Relaxed structures: TaN

Biaxial strain was applied to TaN in the (001) plane. Positive strain is tensile. The atoms and the rest of the lattice relaxed, so that the only stress is the imposed one.

TaN (I41md), +0.8% biaxial strain in the (001) plane, relaxed in r2SCAN (VASP):
{"group": "I4_1md", "cell": {"a": 2.929, "c": 10.218}, "sites": [["N", "4a", 0, 0, 0.5815], ["Ta", "4a", 0, 0, 0]]}

TaN (I41md), +0.8% biaxial strain in the (001) plane, relaxed in PBEsol (Quantum ESPRESSO):
{"group": "I4_1md", "cell": {"a": 2.911, "c": 10.157}, "sites": [["N", "4a", 0, 0, 0.5815], ["Ta", "4a", 0, 0, 0]]}

TaN (I41md), +1.6% biaxial strain in the (001) plane, relaxed in r2SCAN (VASP):
{"group": "I4_1md", "cell": {"a": 2.952, "c": 10.182}, "sites": [["N", "4a", 0, 0, 0.5815], ["Ta", "4a", 0, 0, 0]]}

TaN (I41md), +1.6% biaxial strain in the (001) plane, relaxed in PBEsol (Quantum ESPRESSO):
{"group": "I4_1md", "cell": {"a": 2.934, "c": 10.12}, "sites": [["N", "4a", 0, 0, 0.5815], ["Ta", "4a", 0, 0, 0]]}

TaN (I41md), +2.4% biaxial strain in the (001) plane, relaxed in r2SCAN (VASP):
{"group": "I4_1md", "cell": {"a": 2.976, "c": 10.147}, "sites": [["N", "4a", 0, 0, 0.5815], ["Ta", "4a", 0, 0, 0]]}

TaN (I41md), +2.4% biaxial strain in the (001) plane, relaxed in PBEsol (Quantum ESPRESSO):
{"group": "I4_1md", "cell": {"a": 2.957, "c": 10.085}, "sites": [["N", "4a", 0, 0, 0.5815], ["Ta", "4a", 0, 0, 0]]}

TaN (I41md), +2.4% biaxial strain in the (001) plane, other dimensions held, relaxed in r2SCAN (VASP):
{"group": "I4_1md", "cell": {"a": 2.976, "c": 10.254}, "sites": [["N", "4a", 0, 0, 0.5815], ["Ta", "4a", 0, 0, 0]]}

TaN (I41md), +2.4% biaxial strain in the (001) plane, other dimensions held, relaxed in PBEsol (Quantum ESPRESSO):
{"group": "I4_1md", "cell": {"a": 2.957, "c": 10.194}, "sites": [["N", "4a", 0, 0, 0.5815], ["Ta", "4a", 0, 0, 0]]}
